Relaxed structures: CoNiGeSi

Biaxial strain was applied to CoNiGeSi in the (010) plane. Positive strain is tensile. Indices refer to the conventional cell of the ordered crystal (Pmm2). On the tetragonal axes of the simpler crystal in which Si and Ge aren't told apart, (010) is of the type {100}. The atoms and the rest of the lattice relaxed, so that the only stress is the imposed one.

CoNiGeSi (Pmm2), relaxed in PBEsol (Quantum ESPRESSO):
{"group": "Pmm2", "cell": {"a": 2.969, "b": 3.348, "c": 4.754}, "sites": [["Co", "1a", 0, 0, 0.3427], ["Ge", "1d", 0.5, 0.5, 0.1623], ["Ni", "1d", 0.5, 0.5, 0.6628], ["Si", "1a", 0, 0, 0.8323]]}

CoNiGeSi (Pmm2), relaxed in AM05 (VASP):
{"group": "Pmm2", "cell": {"a": 2.94, "b": 3.353, "c": 4.755}, "sites": [["Co", "1a", 0, 0, 0.3434], ["Ge", "1d", 0.5, 0.5, 0.1615], ["Ni", "1d", 0.5, 0.5, 0.6619], ["Si", "1a", 0, 0, 0.8332]]}

CoNiGeSi (Pmm2), -2.4% biaxial strain in the (010) plane, relaxed in PBEsol (Quantum ESPRESSO):
{"group": "Pmm2", "cell": {"a": 2.897, "b": 3.444, "c": 4.639}, "sites": [["Co", "1a", 0, 0, 0.3433], ["Ge", "1d", 0.5, 0.5, 0.1622], ["Ni", "1d", 0.5, 0.5, 0.6612], ["Si", "1a", 0, 0, 0.8333]]}

CoNiGeSi (Pmm2), -2.4% biaxial strain in the (010) plane, relaxed in AM05 (VASP):
{"group": "Pmm2", "cell": {"a": 2.869, "b": 3.448, "c": 4.64}, "sites": [["Co", "1a", 0, 0, 0.3439], ["Ge", "1d", 0.5, 0.5, 0.1615], ["Ni", "1d", 0.5, 0.5, 0.6604], ["Si", "1a", 0, 0, 0.8341]]}

CoNiGeSi (Pmm2), -1.2% biaxial strain in the (010) plane, relaxed in PBEsol (Quantum ESPRESSO):
{"group": "Pmm2", "cell": {"a": 2.933, "b": 3.398, "c": 4.696}, "sites": [["Co", "1a", 0, 0, 0.343], ["Ge", "1d", 0.5, 0.5, 0.1622], ["Ni", "1d", 0.5, 0.5, 0.662], ["Si", "1a", 0, 0, 0.8328]]}

CoNiGeSi (Pmm2), -1.2% biaxial strain in the (010) plane, relaxed in AM05 (VASP):
{"group": "Pmm2", "cell": {"a": 2.904, "b": 3.402, "c": 4.698}, "sites": [["Co", "1a", 0, 0, 0.3437], ["Ge", "1d", 0.5, 0.5, 0.1615], ["Ni", "1d", 0.5, 0.5, 0.6612], ["Si", "1a", 0, 0, 0.8336]]}

CoNiGeSi (Pmm2), +1.2% biaxial strain in the (010) plane, relaxed in PBEsol (Quantum ESPRESSO):
{"group": "Pmm2", "cell": {"a": 3.004, "b": 3.292, "c": 4.811}, "sites": [["Co", "1a", 0, 0, 0.3422], ["Ge", "1d", 0.5, 0.5, 0.1622], ["Ni", "1d", 0.5, 0.5, 0.6637], ["Si", "1a", 0, 0, 0.8319]]}

CoNiGeSi (Pmm2), +1.2% biaxial strain in the (010) plane, relaxed in AM05 (VASP):
{"group": "Pmm2", "cell": {"a": 2.975, "b": 3.299, "c": 4.812}, "sites": [["Co", "1a", 0, 0, 0.3431], ["Ge", "1d", 0.5, 0.5, 0.1613], ["Ni", "1d", 0.5, 0.5, 0.6627], ["Si", "1a", 0, 0, 0.8329]]}

CoNiGeSi (Pmm2), +2.4% biaxial strain in the (010) plane, relaxed in PBEsol (Quantum ESPRESSO):
{"group": "Pmm2", "cell": {"a": 3.04, "b": 3.227, "c": 4.868}, "sites": [["Co", "1a", 0, 0, 0.3417], ["Ge", "1d", 0.5, 0.5, 0.162], ["Ni", "1d", 0.5, 0.5, 0.6646], ["Si", "1a", 0, 0, 0.8317]]}

CoNiGeSi (Pmm2), +2.4% biaxial strain in the (010) plane, relaxed in AM05 (VASP):
{"group": "Pmm2", "cell": {"a": 3.01, "b": 3.237, "c": 4.869}, "sites": [["Co", "1a", 0, 0, 0.3427], ["Ge", "1d", 0.5, 0.5, 0.161], ["Ni", "1d", 0.5, 0.5, 0.6636], ["Si", "1a", 0, 0, 0.8327]]}

CoNiGeSi (Pmm2), +2.4% biaxial strain in the (010) plane, other dimensions held, spin-polarized, relaxed in PBEsol (Quantum ESPRESSO):
{"group": "Pmm2", "cell": {"a": 3.04, "b": 3.348, "c": 4.868}, "sites": [["Co", "1a", 0, 0, 0.3409], ["Ge", "1d", 0.5, 0.5, 0.1635], ["Ni", "1d", 0.5, 0.5, 0.6654], ["Si", "1a", 0, 0, 0.8302]]}

CoNiGeSi (Pmm2), +2.4% biaxial strain in the (010) plane, other dimensions held, spin-polarized, relaxed in AM05 (VASP):
{"group": "Pmm2", "cell": {"a": 3.01, "b": 3.354, "c": 4.869}, "sites": [["Co", "1a", 0, 0, 0.3416], ["Ge", "1d", 0.5, 0.5, 0.1627], ["Ni", "1d", 0.5, 0.5, 0.6644], ["Si", "1a", 0, 0, 0.8314]]}
